Relaxed structures: Sn3Ge3Se4Te2

In Sn3Ge3Se4Te2, a fraction x of the Se atoms was replaced by S. Every composition used one cell of 12 atoms with 4 of these sites, and the atoms and the lattice relaxed.

Sn3Ge3Se4Te2 (Cm), relaxed in SOGGA (VASP) (doubtful: this method may have relaxed the cell to another structure than the given one):
{"group": "Cm", "cell": {"a": 18.071, "b": 4.118, "c": 8.299, "beta": 103.32}, "sites": [["Ge", "2a", 0.1652, 0.5, 0.33], ["Ge", "2a", 0.1711, 0.5, 0.8067], ["Ge", "2a", 0.3362, 0, 0.6714], ["Se", "2a", 0.0045, 0.5, 0.2632], ["Se", "2a", 0.1729, 0, 0.5974], ["Se", "2a", 0.3207, 0.5, 0.9031], ["Se", "2a", 0.4939, 0, 0.7564], ["Sn", "2a", 0.0089, 0, 0.505], ["Sn", "2a", 0.3389, 0, 0.1518], ["Sn", "2a", 0.4943, 0.5, 0.993], ["Te", "2a", 0.1644, 0, 0.0912], ["Te", "2a", 0.3291, 0.5, 0.4309]]}

Sn3Ge3Se3STe2 (Cm), relaxed in SOGGA (VASP):
{"group": "Cm", "cell": {"a": 18.007, "b": 4.101, "c": 8.233, "beta": 103.48}, "sites": [["Ge", "2a", 0.1637, 0.5, 0.3288], ["Ge", "2a", 0.3222, 0, 0.1872], ["Ge", "2a", 0.334, 0, 0.6662], ["S", "2a", 0.1815, 0, 0.0964], ["Se", "2a", 0.0068, 0.5, 0.2433], ["Se", "2a", 0.3255, 0.5, 0.4008], ["Se", "2a", 0.4968, 0, 0.7358], ["Sn", "2a", 0.0082, 0, 0.0071], ["Sn", "2a", 0.1631, 0.5, 0.863], ["Sn", "2a", 0.4903, 0.5, 0.4926], ["Te", "2a", 0.1704, 0, 0.5706], ["Te", "2a", 0.3375, 0.5, 0.9081]]}

Sn3Ge3Se3STe2 (Cm), relaxed in r2SCAN (our DFT code) (doubtful: the cells may differ in a second way, such as a distortion that only some of them made, so their differences needn't come from the stated change):
{"group": "Cm", "cell": {"a": 19.068, "b": 4.146, "c": 8.715, "beta": 108.14}, "sites": [["Ge", "2a", 0.1716, 0.5, 0.3254], ["Ge", "2a", 0.1832, 0.5, 0.809], ["Ge", "2a", 0.3431, 0, 0.6608], ["S", "2a", 0.3165, 0.5, 0.9221], ["Se", "2a", 0.1712, 0, 0.6094], ["Se", "2a", 0.4872, 0, 0.758], ["Se", "2a", 0.4949, 0, 0.265], ["Sn", "2a", 0.0137, 0, 0.4962], ["Sn", "2a", 0.336, 0, 0.1361], ["Sn", "2a", 0.4954, 0.5, 0.9837], ["Te", "2a", 0.1599, 0, 0.0996], ["Te", "2a", 0.3274, 0.5, 0.4348]]}

Sn3Ge3Se2S2Te2 (Cm), relaxed in r2SCAN (our DFT code) (doubtful: the cells may differ in a second way, such as a distortion that only some of them made, so their differences needn't come from the stated change):
{"group": "Cm", "cell": {"a": 18.979, "b": 4.116, "c": 8.673, "beta": 108.1}, "sites": [["Ge", "2a", 0.1583, 0.5, 0.3361], ["Ge", "2a", 0.3161, 0, 0.1917], ["Ge", "2a", 0.3281, 0, 0.6754], ["S", "2a", 0.0083, 0.5, 0.7299], ["S", "2a", 0.1812, 0, 0.0789], ["Se", "2a", 0.0132, 0.5, 0.2388], ["Se", "2a", 0.3293, 0.5, 0.3942], ["Sn", "2a", 0.0043, 0, 0.0127], ["Sn", "2a", 0.1604, 0.5, 0.8601], ["Sn", "2a", 0.4888, 0.5, 0.5151], ["Te", "2a", 0.173, 0, 0.5646], ["Te", "2a", 0.3388, 0.5, 0.9026]]}

Sn3Ge3SeS3Te2 (Cm), relaxed in PBEsol (our DFT code):
{"group": "Cm", "cell": {"a": 17.896, "b": 4.071, "c": 8.229, "beta": 101.48}, "sites": [["Ge", "2a", 0.1547, 0.5, 0.3295], ["Ge", "2a", 0.1588, 0.5, 0.8146], ["Ge", "2a", 0.3229, 0, 0.6738], ["S", "2a", 0.0109, 0.5, 0.264], ["S", "2a", 0.0142, 0.5, 0.7629], ["S", "2a", 0.3318, 0.5, 0.9127], ["Se", "2a", 0.1745, 0, 0.6057], ["Sn", "2a", 0.0024, 0, 0.4893], ["Sn", "2a", 0.3377, 0, 0.1382], ["Sn", "2a", 0.4921, 0.5, 0.9762], ["Te", "2a", 0.1686, 0, 0.0975], ["Te", "2a", 0.3313, 0.5, 0.4357]]}
